Relaxed structures: IrPt2

Films of IrPt2 with (001) faces were cut to different thicknesses. Each has the bulk's composition, and bare surfaces. Indices refer to the conventional cell of the ordered crystal (Immm). On the cubic axes of the simpler crystal in which Ir and Pt aren't told apart, (001) is of the type {110}. The in-plane lattice was held at the bulk's, and all atoms relaxed.

The (001) surface of IrPt2 (Immm), 4.2 Å film, relaxed in PBE (VASP):
3
Lattice="3.9157 0 0 0 2.8013 0 0 0 15.7472" pbc="T T F"
Pt 1.958 1.401 6.533
Ir 0 0 7.874
Pt 1.958 1.401 9.214

The (001) surface of IrPt2 (Immm), 8.3 Å film, relaxed in PBE (VASP):
6
Lattice="3.9157 0 0 0 2.8013 0 0 0 19.9119" pbc="T T F"
Pt 1.958 1.401 6.599
Ir 0 0 7.783
Pt 1.958 1.401 9.293
Pt 0 0 10.619
Ir 1.958 1.401 12.129
Pt 0 0 13.313

The (001) surface of IrPt2 (Immm), 12.5 Å film, relaxed in PBE (VASP):
9
Lattice="3.9157 0 0 0 2.8013 0 0 0 24.0767" pbc="T T F"
Pt 1.958 1.401 6.611
Ir 0 0 7.791
Pt 1.958 1.401 9.298
Pt 0 0 10.663
Ir 1.958 1.401 12.038
Pt 0 0 13.413
Pt 1.958 1.401 14.778
Ir 0 0 16.286
Pt 1.958 1.401 17.466

The (001) surface of IrPt2 (Immm), 16.7 Å film, relaxed in PBE (VASP):
12
Lattice="3.9157 0 0 0 2.8013 0 0 0 28.2414" pbc="T T F"
Pt 1.958 1.401 6.614
Ir 0 0 7.794
Pt 1.958 1.401 9.299
Pt 0 0 10.677
Ir 1.958 1.401 12.038
Pt 0 0 13.427
Pt 1.958 1.401 14.815
Ir 0 0 16.203
Pt 1.958 1.401 17.564
Pt 0 0 18.942
Ir 1.958 1.401 20.447
Pt 0 0 21.627
